Relaxed structures: Ag2CdSnS4

In Ag2CdSnS4, one Sn atom in 4 was replaced by Pb or Bi. All runs used one cell of 32 atoms, in which the atoms and the lattice relaxed.

Ag2CdSnS4 (I-42m), relaxed in r2SCAN+rVV10:
{"group": "I-42m", "cell": {"a": 5.709, "c": 11.873}, "sites": [["Ag", "4d", 0, 0.5, 0.25], ["Cd", "2a", 0, 0, 0], ["S", "8i", 0.2399, 0.2399, 0.6216], ["Sn", "2b", 0, 0, 0.5]]}

Ag2CdSnS4 (I-42m), relaxed in HSE03+SOC:
{"group": "I-42m", "cell": {"a": 5.754, "c": 12.004}, "sites": [["Ag", "4d", 0, 0.5, 0.25], ["Cd", "2a", 0, 0, 0], ["S", "8i", 0.2387, 0.2387, 0.6197], ["Sn", "2b", 0, 0, 0.5]]}

Pb substituting for Sn in Ag2CdSnS4 (I-42m), 1 in 4, relaxed in r2SCAN:
{"group": "I-4m2", "cell": {"a": 8.144, "c": 23.901}, "sites": [["Ag", "16j", 0.2467, 0.2472, 0.8744], ["Cd", "4e", 0, 0, 0.2523], ["Cd", "4f", 0, 0.5, 0.5013], ["Pb", "2b", 0, 0, 0.5], ["S", "8i", 0, 0.2402, 0.06], ["S", "8i", 0, 0.2477, 0.5642], ["S", "8i", 0, 0.2584, 0.8092], ["S", "8i", 0, 0.2627, 0.3112], ["Sn", "2a", 0, 0, 0], ["Sn", "2c", 0, 0.5, 0.25], ["Sn", "2d", 0, 0.5, 0.75]]}

Pb substituting for Sn in Ag2CdSnS4 (I-42m), 1 in 4, relaxed in PBEsol:
{"group": "I-4m2", "cell": {"a": 8.102, "c": 23.367}, "sites": [["Ag", "16j", 0.2469, 0.2476, 0.8744], ["Cd", "4e", 0, 0, 0.2525], ["Cd", "4f", 0, 0.5, 0.5013], ["Pb", "2b", 0, 0, 0.5], ["S", "8i", 0, 0.2423, 0.0616], ["S", "8i", 0, 0.2501, 0.5658], ["S", "8i", 0, 0.2559, 0.8107], ["S", "8i", 0, 0.2606, 0.3129], ["Sn", "2a", 0, 0, 0], ["Sn", "2c", 0, 0.5, 0.25], ["Sn", "2d", 0, 0.5, 0.75]]}

Pb substituting for Sn in Ag2CdSnS4 (I-42m), 1 in 4, relaxed in r2SCAN+rVV10:
{"group": "I-4m2", "cell": {"a": 8.099, "c": 23.775}, "sites": [["Ag", "16j", 0.2464, 0.2467, 0.8744], ["Cd", "4e", 0, 0, 0.2526], ["Cd", "4f", 0, 0.5, 0.5014], ["Pb", "2b", 0, 0, 0.5], ["S", "8i", 0, 0.2409, 0.0602], ["S", "8i", 0, 0.2479, 0.5646], ["S", "8i", 0, 0.2576, 0.8093], ["S", "8i", 0, 0.2625, 0.3116], ["Sn", "2a", 0, 0, 0], ["Sn", "2c", 0, 0.5, 0.25], ["Sn", "2d", 0, 0.5, 0.75]]}

Pb substituting for Sn in Ag2CdSnS4 (I-42m), 1 in 4, relaxed in HSE06:
{"group": "I-4m2", "cell": {"a": 8.155, "c": 24.051}, "sites": [["Ag", "16j", 0.2475, 0.2478, 0.1256], ["Cd", "4e", 0, 0, 0.2516], ["Cd", "4f", 0, 0.5, 0.5009], ["Pb", "2b", 0, 0, 0.5], ["S", "8i", 0, 0.2391, 0.0593], ["S", "8i", 0, 0.2458, 0.5627], ["S", "8i", 0, 0.2599, 0.8087], ["S", "8i", 0, 0.263, 0.3101], ["Sn", "2a", 0, 0, 0], ["Sn", "2c", 0, 0.5, 0.25], ["Sn", "2d", 0, 0.5, 0.75]]}

Pb substituting for Sn in Ag2CdSnS4 (I-42m), 1 in 4, relaxed in HSE03+SOC:
{"group": "I-4m2", "cell": {"a": 8.16, "c": 24.041}, "sites": [["Ag", "16j", 0.2477, 0.2478, 0.1256], ["Cd", "4e", 0, 0, 0.2515], ["Cd", "4f", 0, 0.5, 0.5009], ["Pb", "2b", 0, 0, 0.5], ["S", "8i", 0, 0.2391, 0.0595], ["S", "8i", 0, 0.2457, 0.5627], ["S", "8i", 0, 0.2599, 0.8089], ["S", "8i", 0, 0.2628, 0.3102], ["Sn", "2a", 0, 0, 0], ["Sn", "2c", 0, 0.5, 0.25], ["Sn", "2d", 0, 0.5, 0.75]]}

Bi substituting for Sn in Ag2CdSnS4 (I-42m), 1 in 4, relaxed in r2SCAN:
{"group": "I-4m2", "cell": {"a": 8.16, "c": 23.937}, "sites": [["Ag", "16j", 0.2459, 0.2466, 0.874], ["Bi", "2b", 0, 0, 0.5], ["Cd", "4e", 0, 0, 0.2533], ["Cd", "4f", 0, 0.5, 0.5011], ["S", "8i", 0, 0.24, 0.0599], ["S", "8i", 0, 0.2547, 0.5659], ["S", "8i", 0, 0.2571, 0.8084], ["S", "8i", 0, 0.2638, 0.3115], ["Sn", "2a", 0, 0, 0], ["Sn", "2c", 0, 0.5, 0.25], ["Sn", "2d", 0, 0.5, 0.75]]}

Bi substituting for Sn in Ag2CdSnS4 (I-42m), 1 in 4, relaxed in PBEsol:
{"group": "I-4m2", "cell": {"a": 8.111, "c": 23.41}, "sites": [["Ag", "16j", 0.2467, 0.2472, 0.8741], ["Bi", "2b", 0, 0, 0.5], ["Cd", "4e", 0, 0, 0.2532], ["Cd", "4f", 0, 0.5, 0.5007], ["S", "8i", 0, 0.2419, 0.0618], ["S", "8i", 0, 0.2548, 0.81], ["S", "8i", 0, 0.2574, 0.5672], ["S", "8i", 0, 0.2615, 0.3131], ["Sn", "2a", 0, 0, 0], ["Sn", "2c", 0, 0.5, 0.25], ["Sn", "2d", 0, 0.5, 0.75]]}

Bi substituting for Sn in Ag2CdSnS4 (I-42m), 1 in 4, relaxed in r2SCAN+rVV10:
{"group": "I-4m2", "cell": {"a": 8.114, "c": 23.81}, "sites": [["Ag", "16j", 0.2455, 0.2461, 0.874], ["Bi", "2b", 0, 0, 0.5], ["Cd", "4e", 0, 0, 0.2538], ["Cd", "4f", 0, 0.5, 0.5011], ["S", "8i", 0, 0.2406, 0.0602], ["S", "8i", 0, 0.2551, 0.5663], ["S", "8i", 0, 0.2562, 0.8085], ["S", "8i", 0, 0.2636, 0.312], ["Sn", "2a", 0, 0, 0], ["Sn", "2c", 0, 0.5, 0.25], ["Sn", "2d", 0, 0.5, 0.75]]}
